Relaxed structures: Ti3Co2Al3

In Ti3Co2Al3, every Ti atom was replaced by Nb or W. Each began in the structure of Ti3Co2Al3, and the atoms and the lattice relaxed within its symmetry.

Ti3Co2Al3 (P-62m), relaxed in PBEsol (our DFT code):
{"group": "P-62m", "cell": {"a": 6.701, "c": 2.938}, "sites": [["Al", "3g", 0, 0.2347, 0.5], ["Co", "2d", "1/3", "2/3", 0.5], ["Ti", "3f", 0, 0.5787, 0]]}

Ti3Co2Al3 (P-62m), relaxed in vdW-DF3-opt2 (Quantum ESPRESSO):
{"group": "P-62m", "cell": {"a": 6.719, "c": 2.954}, "sites": [["Al", "3g", 0, 0.2342, 0.5], ["Co", "2d", "1/3", "2/3", 0.5], ["Ti", "3f", 0, 0.5778, 0]]}

Ti3Co2Al3 (P-62m), relaxed in optB88-vdW (VASP):
{"group": "P-62m", "cell": {"a": 6.742, "c": 2.972}, "sites": [["Al", "3g", 0, 0.2338, 0.5], ["Co", "2d", "1/3", "2/3", 0.5], ["Ti", "3f", 0, 0.5778, 0]]}

Ti3Co2Al3 (P-62m), relaxed in r2SCAN+rVV10 (our DFT code):
{"group": "P-62m", "cell": {"a": 6.73, "c": 2.933}, "sites": [["Al", "3g", 0, 0.2337, 0.5], ["Co", "2d", "1/3", "2/3", 0.5], ["Ti", "3f", 0, 0.5786, 0]]}

Ti3Co2Al3 (P-62m), relaxed in HSE06 (our DFT code):
{"group": "P-62m", "cell": {"a": 6.748, "c": 2.908}, "sites": [["Al", "3g", 0, 0.2336, 0.5], ["Co", "2d", "1/3", "2/3", 0.5], ["Ti", "3f", 0, 0.5785, 0]]}

Nb3Co2Al3 (P-62m), spin-polarized, unstable to distortion according to a learned potential, relaxed in PBEsol (our DFT code):
{"group": "P-62m", "cell": {"a": 6.817, "c": 2.988}, "sites": [["Al", "3g", 0, 0.2363, 0.5], ["Co", "2d", "1/3", "2/3", 0.5], ["Nb", "3f", 0, 0.59, 0]]}

Nb3Co2Al3 (P-62m), spin-polarized, unstable to distortion according to a learned potential, relaxed in optB88-vdW (VASP):
{"group": "P-62m", "cell": {"a": 6.869, "c": 3.016}, "sites": [["Al", "3g", 0, 0.2359, 0.5], ["Co", "2d", "1/3", "2/3", 0.5], ["Nb", "3f", 0, 0.5907, 0]]}

Nb3Co2Al3 (P-62m), spin-polarized, unstable to distortion according to a learned potential, relaxed in r2SCAN+rVV10 (our DFT code):
{"group": "P-62m", "cell": {"a": 6.832, "c": 3.025}, "sites": [["Al", "3g", 0, 0.2363, 0.5], ["Co", "2d", "1/3", "2/3", 0.5], ["Nb", "3f", 0, 0.5886, 0]]}

Nb3Co2Al3 (P-62m), spin-polarized, unstable to distortion according to a learned potential, relaxed in HSE06 (our DFT code):
{"group": "P-62m", "cell": {"a": 6.85, "c": 3.032}, "sites": [["Al", "3g", 0, 0.2371, 0.5], ["Co", "2d", "1/3", "2/3", 0.5], ["Nb", "3f", 0, 0.5888, 0]]}

W3Co2Al3 (P-62m), relaxed in PBEsol (our DFT code):
{"group": "P-62m", "cell": {"a": 6.93, "c": 2.717}, "sites": [["Al", "3g", 0, 0.2478, 0.5], ["Co", "2d", "1/3", "2/3", 0.5], ["W", "3f", 0, 0.6134, 0]]}

W3Co2Al3 (P-62m), relaxed in vdW-DF3-opt2 (Quantum ESPRESSO):
{"group": "P-62m", "cell": {"a": 6.957, "c": 2.729}, "sites": [["Al", "3g", 0, 0.2475, 0.5], ["Co", "2d", "1/3", "2/3", 0.5], ["W", "3f", 0, 0.6133, 0]]}

W3Co2Al3 (P-62m), relaxed in optB88-vdW (VASP):
{"group": "P-62m", "cell": {"a": 7.007, "c": 2.733}, "sites": [["Al", "3g", 0, 0.2495, 0.5], ["Co", "2d", "1/3", "2/3", 0.5], ["W", "3f", 0, 0.6168, 0]]}

W3Co2Al3 (P-62m), relaxed in r2SCAN+rVV10 (our DFT code):
{"group": "P-62m", "cell": {"a": 6.937, "c": 2.717}, "sites": [["Al", "3g", 0, 0.248, 0.5], ["Co", "2d", "1/3", "2/3", 0.5], ["W", "3f", 0, 0.6136, 0]]}

W3Co2Al3 (P-62m), relaxed in HSE06 (our DFT code):
{"group": "P-62m", "cell": {"a": 6.95, "c": 2.702}, "sites": [["Al", "3g", 0, 0.248, 0.5], ["Co", "2d", "1/3", "2/3", 0.5], ["W", "3f", 0, 0.6142, 0]]}

W3Co2Al3 (P-62m), held on the lattice of Ti3Co2Al3, relaxed in r2SCAN (our DFT code):
{"group": "P-62m", "cell": {"a": 6.742, "c": 2.94}, "sites": [["Al", "3g", 0, 0.2419, 0.5], ["Co", "2d", "1/3", "2/3", 0.5], ["W", "3f", 0, 0.5992, 0]]}

W3Co2Al3 (P-62m), held on the lattice of Ti3Co2Al3, relaxed in PBEsol (our DFT code):
{"group": "P-62m", "cell": {"a": 6.7, "c": 2.939}, "sites": [["Al", "3g", 0, 0.2423, 0.5], ["Co", "2d", "1/3", "2/3", 0.5], ["W", "3f", 0, 0.6001, 0]]}

W3Co2Al3 (P-62m), held on the lattice of Ti3Co2Al3, relaxed in optB88-vdW (VASP):
{"group": "P-62m", "cell": {"a": 6.741, "c": 2.972}, "sites": [["Al", "3g", 0, 0.2426, 0.5], ["Co", "2d", "1/3", "2/3", 0.5], ["W", "3f", 0, 0.602, 0]]}

W3Co2Al3 (P-62m), held on the lattice of Ti3Co2Al3, relaxed in r2SCAN+rVV10 (our DFT code):
{"group": "P-62m", "cell": {"a": 6.731, "c": 2.932}, "sites": [["Al", "3g", 0, 0.2416, 0.5], ["Co", "2d", "1/3", "2/3", 0.5], ["W", "3f", 0, 0.5991, 0]]}

W3Co2Al3 (P-62m), held on the lattice of Ti3Co2Al3, relaxed in HSE06 (our DFT code):
{"group": "P-62m", "cell": {"a": 6.749, "c": 2.908}, "sites": [["Al", "3g", 0, 0.2419, 0.5], ["Co", "2d", "1/3", "2/3", 0.5], ["W", "3f", 0, 0.5996, 0]]}
